Crystal record: Mo2W2Ir2PtAg (Pm)

Mo2W2Ir2PtAg was built from Mo4Ir2PtAg (Pmm2; itself made from MoPt by substitution) by making a 2 + 2 superlattice of Mo and W (010) planes (on the ordered crystal's own axes).

The geometry is from r2SCAN (VASP, 450 eV cutoff) under symmetry constraints. Values from the machine-learned potential SevenNet-0 follow a separate relaxation.

Computing times, on virtual CPUs of a shared Intel Xeon server
Method | k-points | One run
r2SCAN (VASP) | 13×4×4 | 3.1 min on 16 CPUs
SevenNet-0 | n/a | under 1 s on 1 CPU
One run is the wall time to compute the 16-atom cell from scratch, at fixed geometry with those k-points, plus any analysis of its bands, orbitals and charges, which differs between methods.

The density of states is a broadened average over interpolated bands, and can be 20% or more from the value at the Fermi level itself.

The crystal is monoclinic (Pm). Its primitive cell in extended XYZ format, in Å:
16
Lattice="-2.7603 0 0 0 0 -8.9602 0 -9.8377 0" pbc="T T T"
W 0 -9.073 -0.015
W 0 -5.715 -6.715
W 0 -4.063 -0.005
W 0 -0.805 -6.706
Mo 0 -9.075 -4.471
Mo 0 -5.711 -2.245
Mo 0 -4.066 -4.476
Mo 0 -0.81 -2.249
Ag -1.38 -6.582 -0.003
Ag -1.38 -6.599 -4.478
Ir -1.38 -8.22 -6.733
Ir -1.38 -8.213 -2.23
Ir -1.38 -1.606 -8.949
Ir -1.38 -1.625 -4.489
Pt -1.38 -3.277 -6.724
Pt -1.38 -3.262 -2.236

At 0 K, SevenNet-0 finds it unstable, with imaginary vibration in a supercell of 64 atoms (down to 77i cm⁻¹).

Property | r2SCAN | SevenNet-0
Formation energy (eV/atom) | −0.064 | −0.158
Volume per atom (Å³) | 15.21 | 15.53
Bulk modulus (GPa) | n/a | 307
Density of states within 0.4 eV of E_F (states/eV per atom) | 0.55 | n/a

It has no band gap in r2SCAN.